Relaxed structures: Mo3Pt

In Mo3Pt, one Pt atom in 8 was replaced by Al or Sn. All runs used one cell of 32 atoms, in which the atoms and the lattice relaxed.

Al substituting for Pt in Mo3Pt (Pm-3n), 1 in 8, relaxed in r2SCAN (VASP):
{"group": "Im-3", "cell": {"a": 9.971}, "sites": [["Al", "2a", 0, 0, 0], ["Mo", "24g", 0, 0.1238, 0.2476], ["Mo", "24g", 0, 0.3753, 0.2514], ["Pt", "6b", 0, 0, 0.5], ["Pt", "8c", 0.25, 0.25, 0.25]]}

Al substituting for Pt in Mo3Pt (Pm-3n), 1 in 8, relaxed in PBEsol (VASP):
{"group": "Im-3", "cell": {"a": 9.908}, "sites": [["Al", "2a", 0, 0, 0], ["Mo", "24g", 0, 0.1239, 0.2482], ["Mo", "24g", 0, 0.3752, 0.2514], ["Pt", "6b", 0, 0, 0.5], ["Pt", "8c", 0.25, 0.25, 0.25]]}

Al substituting for Pt in Mo3Pt (Pm-3n), 1 in 8, relaxed in GAM (VASP):
{"group": "Im-3", "cell": {"a": 9.992}, "sites": [["Al", "2a", 0, 0, 0], ["Mo", "24g", 0, 0.1241, 0.248], ["Mo", "24g", 0, 0.3752, 0.251], ["Pt", "6b", 0, 0, 0.5], ["Pt", "8c", 0.25, 0.25, 0.25]]}

Sn substituting for Pt in Mo3Pt (Pm-3n), 1 in 8, relaxed in r2SCAN (VASP):
{"group": "Im-3", "cell": {"a": 10.007}, "sites": [["Mo", "24g", 0, 0.1261, 0.2531], ["Mo", "24g", 0, 0.3753, 0.2511], ["Pt", "6b", 0, 0, 0.5], ["Pt", "8c", 0.25, 0.25, 0.25], ["Sn", "2a", 0, 0, 0]]}

Sn substituting for Pt in Mo3Pt (Pm-3n), 1 in 8, relaxed in PBEsol (VASP):
{"group": "Im-3", "cell": {"a": 9.942}, "sites": [["Mo", "24g", 0, 0.1259, 0.2534], ["Mo", "24g", 0, 0.3754, 0.2513], ["Pt", "6b", 0, 0, 0.5], ["Pt", "8c", 0.25, 0.25, 0.25], ["Sn", "2a", 0, 0, 0]]}

Sn substituting for Pt in Mo3Pt (Pm-3n), 1 in 8, relaxed in GAM (VASP):
{"group": "Im-3", "cell": {"a": 10.028}, "sites": [["Mo", "24g", 0, 0.1258, 0.2526], ["Mo", "24g", 0, 0.3754, 0.2509], ["Pt", "6b", 0, 0, 0.5], ["Pt", "8c", 0.25, 0.25, 0.25], ["Sn", "2a", 0, 0, 0]]}
